Relaxed structures: TaIr3O8

A uniaxial stress strained TaIr3O8 along [001]. Positive strain is tensile. Indices refer to the conventional cell of the ordered crystal (Cmmm). On the tetragonal axes of the simpler crystal in which Ir and Ta aren't told apart, [001] is of the type <001>. The atoms and the rest of the lattice relaxed, so that the only stress is the imposed one.

TaIr3O8 (Cmmm), -0.75% uniaxial strain along [001], relaxed in PBE (VASP):
{"group": "Cmmm", "cell": {"a": 6.539, "b": 6.648, "c": 6.243}, "sites": [["Ir", "2d", 0, 0, 0.5], ["Ir", "4l", 0, 0.5, 0.2528], ["O", "4g", 0.1936, 0.5, 0], ["O", "4h", 0.1956, 0.5, 0.5], ["O", "8n", 0, 0.1971, 0.2414], ["Ta", "2a", 0, 0, 0]]}

TaIr3O8 (Cmmm), -1.5% uniaxial strain along [001], relaxed in PBE (VASP):
{"group": "Cmmm", "cell": {"a": 6.558, "b": 6.668, "c": 6.196}, "sites": [["Ir", "2d", 0, 0, 0.5], ["Ir", "4l", 0, 0.5, 0.2527], ["O", "4g", 0.1945, 0.5, 0], ["O", "4h", 0.1963, 0.5, 0.5], ["O", "8n", 0, 0.1981, 0.2412], ["Ta", "2a", 0, 0, 0]]}

TaIr3O8 (Cmmm), -2.25% uniaxial strain along [001], relaxed in PBE (VASP):
{"group": "Cmmm", "cell": {"a": 6.579, "b": 6.688, "c": 6.149}, "sites": [["Ir", "2d", 0, 0, 0.5], ["Ir", "4l", 0, 0.5, 0.2526], ["O", "4g", 0.1954, 0.5, 0], ["O", "4h", 0.1971, 0.5, 0.5], ["O", "8n", 0, 0.1991, 0.2411], ["Ta", "2a", 0, 0, 0]]}

TaIr3O8 (Cmmm), -2.25% uniaxial strain along [001], other dimensions held, relaxed in PBE (VASP):
{"group": "Cmmm", "cell": {"a": 6.519, "b": 6.628, "c": 6.149}, "sites": [["Ir", "2d", 0, 0, 0.5], ["Ir", "4l", 0, 0.5, 0.2528], ["O", "4g", 0.1948, 0.5, 0], ["O", "4h", 0.1969, 0.5, 0.5], ["O", "8n", 0, 0.1987, 0.2416], ["Ta", "2a", 0, 0, 0]]}
